Magnetic moments of PrLaNi2Ge4 (Immm)

The starting structure is that of TmLaIr2Ge4 (Immm), with Tm replaced by Pr, and Ir replaced by Ni.

Method
VASP relaxed the atoms and the lattice in PBE, with PBE PAW potentials (Ni_pv, Ge_d, La, Pr_3), a 520 eV cutoff, Gaussian smearing of 0.1 eV and 6×6×6 k-points along the computed cell's own vectors. The spins are collinear and spin–orbit coupling is left out, so no moment has an orbital part. An atom's moment is the part within a sphere round it, so the atoms' moments needn't add up to the cell's.

Computing times, on virtual CPUs of a shared Intel Xeon server
Method | k-points | Work | Runs | Total CPU time
PBE (VASP) | 6×6×6 | 1 cell of 16 atoms, relaxed | 5 | 13 h
A total includes any relaxation, mostly from another method's geometry, and further runs for band edges, spin states, other properties or references, whose cells and meshes can differ.

The 4f electrons of Pr are frozen in the core, as in Pr³⁺, so no computed moment includes theirs. By Hund's rules the free ion has 3.2 μB, from spin and orbit together, and a crystal's field can lower that. The PBE formation energy is against the pure elements, each relaxed by the same method, and has no fitted corrections. In a test on known compounds, such values lay typically 0.05 eV per atom from measured enthalpies, and over 0.18 in one case of ten. It doesn't show whether the crystal is stable against other compounds.

Results
Property | Method and value
Net spin moment of the 16-atom cell, without the 4f electrons of Pr | PBE gives 0.00 μB
Formation energy | PBE gives −0.703 eV/atom
Volume | PBE gives 19.29 Å³ per atom

In PBE the state given has no atom with a moment of 0.1 μB or more, and no gap or one of under 0.1 eV. Its spins started with sizes of 1.5 μB on Ni. The crystal was first relaxed from a start with parallel spins, and two other patterns of signs were then tried at that geometry. Both ended with much the same moments as the first. An order that wasn't tried may lie lower. The relaxation kept the symmetry of the atoms and their starting spins. Any distortions of under 0.02 Å were then averaged out.

Structure
The crystal is orthorhombic, Immm (No. 71), with a = 4.314 Å, b = 8.714 Å, c = 16.415 Å. These and the sites are of the conventional cell, and the computed one has 16 atoms.

Element | Site | Position | Spin moment in PBE, without the 4f electrons of Pr (μB)
Ni | 8l | 0, 0.2514, 0.3506 | 0.00
Ge | 8l | 0, 0.1560, 0.1930 | 0.00
Ge | 4j | 1/2, 0, 0.0820 | 0.00
Ge | 4i | 0, 0, 0.4232 | 0.00
La | 4g | 0, 0.2561, 0 | 0.00
Pr | 4j | 0, 1/2, 0.2058 | 0.00